Tetragonal BaReBi2 from first principles

This crystal was built from BaMnBi2 (I4/mmm) by replacing Mn by Re.

Method
The geometry is from PBE (VASP, 500 eV cutoff) under symmetry constraints. Single-point runs followed with r2SCAN (VASP). Values from the machine-learned potential SevenNet-l3i5 follow a separate relaxation.

Computing times, on virtual CPUs of a shared server
Method | k-points | One run
PBE (VASP) | 7×7×7 | 1.8 min on 8 CPUs
r2SCAN (VASP) | 7×7×7 | 3.9 min on 6 CPUs
SevenNet-l3i5 | n/a | under 1 s on 1 CPU
One run is the wall time to compute the 8-atom cell from scratch, at fixed geometry with those k-points, plus any analysis of its bands, orbitals and charges, which differs between methods.

A machine-learned potential finds that this structure, once disturbed, distorts and gains at least 168 meV per atom. The relaxed crystal lies within 0.1 Å of the higher symmetry I4/mmm. In a test of crystals so near a higher symmetry, about one in twenty had stopped over 1 meV per atom short of its minimum. The density of states is a broadened average over interpolated bands, and can be 20% or more from the value at the Fermi level itself.

Structure
The crystal is tetragonal (I-4m2). Its primitive cell in fractional coordinates:
a, b, c = 4.453, 4.453, 12.834 Å; α, β, γ = 99.99°, 80.01°, 90°
Re 0.75 0.75 0.5
Re 0.25 0.25 0.5
Ba 0.8822 0.1178 0.2356
Ba 0.1178 0.8822 0.7644
Bi 0.0005 0.4995 0.9991
Bi 0.4995 0.0005 0.0009
Bi 0.6823 0.3177 0.6354
Bi 0.3177 0.6823 0.3646

Properties
Property | Method and value
Formation energy (eV/atom) | PBE gives 0.099, SevenNet-l3i5 gives −0.050
Volume per atom (Å³) | PBE gives 30.83, SevenNet-l3i5 gives 31.55
Density of states at E_F (states/eV per atom) | PBE gives 0.82, r2SCAN gives 0.74

It has no band gap in PBE, and the states at the Fermi level are mainly Re d.

Stability
At 0 K, SevenNet-l3i5 finds it unstable, with imaginary vibration at the zone centre (down to 98i cm⁻¹). In PBE it is unstable against its elements.